Monoclinic PdPtS2 from first principles

The starting structure is that of PtS (P4_2/mmc), with 1/2 of the Pt replaced by Pd in one ordered arrangement.

Method
We optimised the atoms and lattice with plane-wave PBE in Quantum ESPRESSO, keeping the symmetry. For comparison we relaxed it with the machine-learned potential MACE-MPA-0.

Computing times, on virtual CPUs of a shared server
Method | k-points | One run
PBE (Quantum ESPRESSO) | 4×7×4 | 2 min on 4 CPUs
SCAN (VASP) | 4×7×4 | not given
MACE-MPA-0 | n/a | under 1 s on 1 CPU
One run is the wall time to compute the 8-atom cell from scratch, at fixed geometry with those k-points, plus any analysis of its bands, orbitals and charges, which differs between methods.

The formation energy's elemental references include the S8 molecule.

Structure
{"space_group": "P2/m (No. 10)", "abc_angstrom": [7.069, 3.536, 7.082], "angles": [90, 119.95, 90], "sites": [["S", "2m", 0.6241, 0, 0.2516], ["S", "2m", 0.1259, 0, 0.2483], ["Pd", "1c", 0, 0, 0.5], ["Pd", "1e", 0.5, 0.5, 0], ["Pt", "1g", 0.5, 0, 0.5], ["Pt", "1b", 0, 0.5, 0]]}

Pd has 4 S at 2.34 to 2.36 Å; Pt has 4 S at 2.33 to 2.34 Å.

Properties
Property | Method and value
Formation energy (eV/atom) | PBE gives −0.399, MACE-MPA-0 gives −0.430
Volume per atom (Å³) | PBE gives 19.17, MACE-MPA-0 gives 19.19
Bulk modulus (GPa) | PBE gives 115, MACE-MPA-0 gives 110
Highest TO phonon at Γ (cm⁻¹) | PBE gives 431, MACE-MPA-0 gives 393

It has no band gap in PBE.

Stability
At 0 K, PBE finds no imaginary vibration at the zone centre.